ZnAl2Se2S2 (P-4)

This crystal was built from MgAl2Se4 (I-4) by making a 2 + 2 superlattice of Se and S (001) planes, then replacing Mg by Zn.

How was it computed?
Structure relaxed by HSE06 in the program VASP. Relaxed separately: r2SCAN (VASP) and the machine-learned potential PET-OMat-S.

Computing times, on virtual CPUs of a shared AMD EPYC server
Method | k-points | One run
HSE06 (VASP) | 3×3×2 | not given
r2SCAN (VASP) | 4×4×2 | not given
rSCAN (GPAW) | 4×4×2 | 4.1 min on 6 CPUs
TASK (VASP) | 4×4×2 | not given
SCAN0 (VASP) | 3×3×1 | not given
PET-OMat-S | n/a | under 1 s on 1 CPU
One run is the wall time to compute the 14-atom cell from scratch, at fixed geometry with those k-points, plus any analysis of its bands, orbitals and charges, which differs between methods. Semilocal runs correct the energies, forces and stresses of HSE06 (VASP) for a coarse k-mesh, and a single run's time leaves them out.

The formation energy's elemental references include the S8 molecule. The HSE06 k-mesh is coarse, which can put its gap about 0.05 eV off.

Where are the atoms?
The crystal is tetragonal (P-4). Its primitive cell in POSCAR format:
ZnAl2Se2S2
1.0
5.4714 0.0009 0
-0.0009 5.4714 0
0 0 10.5751
Zn Al S Se
2 4 4 4
Direct
0 0 0
0.5 0.5 0.5
0.5 0.5 0
0 0 0.5
0 0.5 0.2595
0.5 0 0.7405
0.7654 0.7513 0.3779
0.2487 0.7654 0.6221
0.2346 0.2487 0.3779
0.7513 0.2346 0.6221
0.2454 0.2666 0.8616
0.7334 0.2454 0.1384
0.7546 0.7334 0.8616
0.2666 0.7546 0.1384

What is known of its stability?
At 0 K, PET-OMat-S finds no imaginary vibration in a supercell of 56 atoms.

What does the calculation predict?
Property | Method and value
Band gap (eV) | HSE06 gives 3.60, r2SCAN gives 3.12
Formation energy (eV/atom) | HSE06 gives −1.060, r2SCAN gives −1.096, PET-OMat-S gives −0.922
Volume per atom (Å³) | HSE06 gives 22.61, r2SCAN gives 22.44, PET-OMat-S gives 23.07
Bulk modulus (GPa) | PET-OMat-S gives 41
Harmonic-mean electron mass (m_e) | HSE06 gives 0.260, r2SCAN gives 0.299

SCAN0 typically makes a semiconductor's gap 0.7 eV too wide. The hybrid SCAN0 in the program VASP disagrees on the band gap, giving 4.55 eV.